Trigonal In3PAs2 from first principles

The starting structure is that of InAs (Fm-3m), with 1/3 of the As replaced by P in one ordered arrangement.

How was it computed?
r2SCAN: meta-GGA DFT (VASP), gave the structure
HSE06: hybrid DFT (VASP), relaxed for itself
PBEsol: plane-wave DFT (VASP), relaxed for itself

Computing times, on virtual CPUs of a shared AMD EPYC server
Method | k-points | One run
r2SCAN (VASP) | 10×10×4 | not given
r2SCAN (GPAW) | 10×10×4 | 1.8 min on 6 CPUs
PBEsol (VASP) | 10×10×4 | not given
r2SCAN+D3(BJ) (GPAW) | 10×10×4 | 4.5 min on 2 CPUs
rMS-RPBEl (VASP) | 10×10×4 | not given
HSE06 (VASP) | 8×8×4 | not given
RPA@r2SCAN (VASP) | n/a | not given
One run is the wall time to compute the 6-atom cell from scratch, at fixed geometry with those k-points, plus any analysis of its bands, orbitals and charges, which differs between methods. HSE06 (VASP) takes its exact exchange from every second k-point along each axis. The RPA's time for a cell covers about twenty starts of its program, on the primitive cell and several k-meshes, which count as one run.

The formation energy's elemental references include orthorhombic P. HSE06 tends to make a metal's bands too wide and its moments too large, so a GGA is often nearer to measurement. The density of states is a broadened average over interpolated bands, and can be 20% or more from the value at the Fermi level itself.

Where are the atoms?
{"space_group": "P-3m1 (No. 164)", "abc_angstrom": [3.965, 3.965, 9.792], "angles": [90, 90, 120], "sites": [["P", "1a", 0, 0, 0], ["As", "2d", 0.6667, 0.3333, 0.3311], ["In", "2d", 0.3333, 0.6667, 0.1577], ["In", "1b", 0, 0, 0.5]]}

What is known of its stability?
At 0 K, PBEsol finds no imaginary vibration at the zone centre, though the machine-learned potential PET-OMat-S finds a vibration that is very soft or unstable. The RPA's numerical error is about 5 meV per atom in a crystal with a clear gap and 15 in one without, or at times three times that, so it doesn't resolve smaller differences. In RPA@r2SCAN (VASP), at the r2SCAN geometry, this crystal's formation energy from the elements is −0.085 eV/atom.

What does the calculation predict?
Method | Formation energy (eV/atom) | Volume per atom (Å³) | Bulk modulus (GPa) | Density of states at E_F (states/eV per atom)
r2SCAN | −0.132 | 22.22 | 76 | 0.46
HSE06 | −0.066 | 22.03 | n/a | 0.34
PBEsol | −0.048 | 21.84 | 75 | 0.48

It has no band gap in r2SCAN. It has none in HSE06 either. With 14×14×5 k-points in place of 10×10×4, r2SCAN gives a density of states at E_F of 0.52 states/eV per atom. Local-orbital vdW-DF in the program SIESTA disagrees on the volume per atom, giving 24.84 Å³. The tight-binding model GFN1-xTB disagrees on the volume per atom, giving 19.50 Å³.